Relaxed structures: SrRuTeO6

One point defect at a time was put into SrRuTeO6: O vacancy; Te interstitial. The perfect cell has 27 atoms. Its lattice was held, and the atoms relaxed.

A neutral O vacancy in SrRuTeO6 (P312), 27-atom cell, spin-polarized, relaxed in HSE06:
26
Lattice="2.6094 4.5197 -5.3812 2.6094 -4.5197 -5.3812 -5.2189 0 -5.3812" pbc="T T T"
O -0.919 -1.647 -12.392
O -0.978 1.613 -12.381
Sr -2.556 -4.485 -10.744
Sr -0.128 -0.112 -10.653
O -1.598 -2.824 -9.158
O 3.199 0.051 -9.229
O 1.027 1.664 -9.166
O -1.685 2.811 -9.194
O 0.905 -1.867 -9.084
O -1.99 0.092 -9.133
Ru 0.085 2.995 -8.182
Ru 2.527 -1.549 -8.066
Ru -2.584 -1.434 -8.051
Te 2.687 1.481 -8.088
Te -2.61 1.588 -8.059
Te -0.089 -3.168 -7.96
O 1.684 2.791 -7.052
O -0.986 -1.614 -7.015
O 1.953 0.019 -7.031
O -3.212 0.1 -6.969
O -0.976 1.813 -7.005
O 1.62 -2.811 -6.932
Sr 0.028 0.042 -5.402
O -1.913 -0.076 -3.857
O 0.981 -1.675 -3.74
O 0.975 1.688 -3.725

A neutral O vacancy in SrRuTeO6 (P312), 27-atom cell, spin-polarized, relaxed in PBEsol:
26
Lattice="2.6194 4.5369 -5.332 2.6194 -4.5369 -5.332 -5.2388 0 -5.332" pbc="T T T"
O -0.97 -1.62 -12.261
O -0.939 1.621 -12.263
Sr -0.089 -0.08 -10.564
O 3.214 0.018 -9.162
O -1.639 -2.864 -9.064
O -1.958 0.034 -9.051
O 1.015 1.728 -9.125
O -1.67 2.843 -9.107
O 0.92 -1.795 -9.008
Ru 0.052 2.998 -8.061
Ru -2.569 -1.459 -7.973
Ru 2.528 -1.545 -8.001
Te 2.698 1.503 -8.025
Te -2.642 1.592 -7.975
Te -0.068 -3.25 -7.91
O 1.667 2.848 -6.962
O 1.693 -2.843 -6.884
O -1.011 -1.634 -6.908
O -3.268 0.027 -6.906
O 1.95 0.005 -6.942
O -0.982 1.859 -6.864
Sr -5.2 0.005 -5.309
Sr 0.025 0.018 -5.349
O -1.923 -0.052 -3.865
O 1.024 -1.671 -3.75
O 0.95 1.719 -3.742

A neutral O vacancy in SrRuTeO6 (P312), 27-atom cell, spin-polarized, relaxed in r2SCAN:
26
Lattice="2.6207 4.5392 -5.3605 2.6207 -4.5392 -5.3605 -5.2414 0 -5.3605" pbc="T T T"
O -0.931 -1.643 -12.337
O -0.972 1.614 -12.328
Sr -0.098 -0.094 -10.619
O 3.214 0.045 -9.212
O 1.035 1.692 -9.151
O -1.691 2.828 -9.162
O -1.612 -2.853 -9.124
O 0.91 -1.854 -9.06
O -1.988 0.083 -9.106
Te 2.702 1.49 -8.063
Ru 0.075 3.006 -8.123
Ru 2.526 -1.557 -8.04
Ru -2.588 -1.439 -8.019
Te -2.629 1.599 -8.025
Te -0.093 -3.213 -7.936
O -0.994 -1.624 -6.972
O 1.955 0.016 -6.996
O 1.692 2.809 -7.004
O 1.644 -2.826 -6.902
O -3.237 0.085 -6.936
O -0.986 1.827 -6.944
Sr 0.027 0.034 -5.38
Sr -5.195 0.017 -5.343
O -1.926 -0.059 -3.852
O 0.994 -1.677 -3.744
O 0.97 1.697 -3.731

A neutral Te interstitial in SrRuTeO6 (P312), 27-atom cell, spin-polarized, relaxed in HSE06:
28
Lattice="2.6094 4.5197 -5.3812 2.6094 -4.5197 -5.3812 -5.2189 0 -5.3812" pbc="T T T"
O -0.749 -1.537 -12.539
O 1.988 -0.101 -12.332
O -1.168 1.628 -12.256
Te -2.194 -1.994 -11.165
Sr 0.205 0.17 -10.686
O 1.107 1.842 -9.292
O 0.78 -1.821 -9.153
O 3.256 0.002 -9.225
O -1.578 2.554 -9.209
O -1.781 -3.045 -8.878
O -1.784 -0.134 -8.944
Ru 2.563 -1.577 -8.187
Te -2.548 1.357 -8.073
Te 2.574 1.416 -8.127
Ru -0.006 2.947 -8.091
Te -0.066 -3.108 -8.021
Ru -2.657 -1.616 -7.886
O 1.646 0.02 -7.26
O 1.562 -3.105 -7.047
O 1.614 2.701 -7.04
O -3.226 -0.023 -6.883
O -1.023 1.665 -6.944
O -0.969 -1.913 -6.81
Sr -0.113 -0.027 -5.349
Sr 2.561 4.028 -5.336
O -2.124 -0.018 -3.812
O 1.029 -1.782 -3.724
O 1.101 1.469 -3.742

A neutral Te interstitial in SrRuTeO6 (P312), 27-atom cell, spin-polarized, relaxed in PBEsol (doubtful):
28
Lattice="2.6194 4.5369 -5.332 2.6194 -4.5369 -5.332 -5.2388 0 -5.332" pbc="T T T"
O -0.879 -1.594 -12.309
O 2.004 -0.138 -12.218
O -1.101 1.574 -12.152
Sr 0.235 0.091 -10.638
Sr -2.601 4.087 -10.642
O 1.055 1.773 -9.202
O 0.873 -1.817 -9.098
O 3.29 -0.059 -9.142
O -1.595 2.627 -9.116
O -1.811 -0.182 -8.967
O -1.773 -3.098 -8.907
Ru 2.592 -1.593 -8.075
Te -0.034 -3.139 -7.97
Te -2.606 1.384 -7.976
Te 2.619 1.417 -8.038
Ru 0.007 2.922 -8.026
Ru -2.605 -1.627 -7.858
O 1.669 -0.019 -7.116
O 1.705 -3.131 -6.963
O 1.638 2.746 -6.968
O -0.954 1.649 -6.903
O -0.946 -1.891 -6.753
O -3.26 -0.03 -6.799
Te 2.672 -1.748 -5.499
Sr -0.22 0.035 -5.309
O 1.06 -1.706 -3.772
O -2.052 -0.075 -3.783
O 1.018 1.54 -3.742

A neutral Te interstitial in SrRuTeO6 (P312), 27-atom cell, spin-polarized, relaxed in r2SCAN:
28
Lattice="2.6207 4.5392 -5.3605 2.6207 -4.5392 -5.3605 -5.2414 0 -5.3605" pbc="T T T"
O -0.766 -1.507 -12.486
O 2.019 -0.113 -12.25
O -1.182 1.598 -12.198
Te -2.258 -1.937 -11.105
Sr -2.641 4.066 -10.669
Sr 0.216 0.177 -10.637
O 1.127 1.89 -9.289
O 3.254 -0.016 -9.22
O -1.578 2.559 -9.182
O 0.793 -1.848 -9.139
O -1.78 -0.137 -8.925
O -1.799 -3.121 -8.835
Ru 2.567 -1.581 -8.168
Te 2.587 1.425 -8.101
Ru -0.001 2.954 -8.054
Te -0.071 -3.135 -7.986
Te -2.558 1.361 -8.033
Ru -2.663 -1.626 -7.853
O 1.595 0.022 -7.28
O 1.594 -3.146 -7.017
O 1.625 2.715 -6.997
O -1.021 1.685 -6.892
O -0.943 -1.913 -6.777
O -3.233 -0.028 -6.824
Sr -0.136 -0.026 -5.324
O -2.129 -0.028 -3.806
O 1.053 -1.774 -3.732
O 1.086 1.483 -3.724
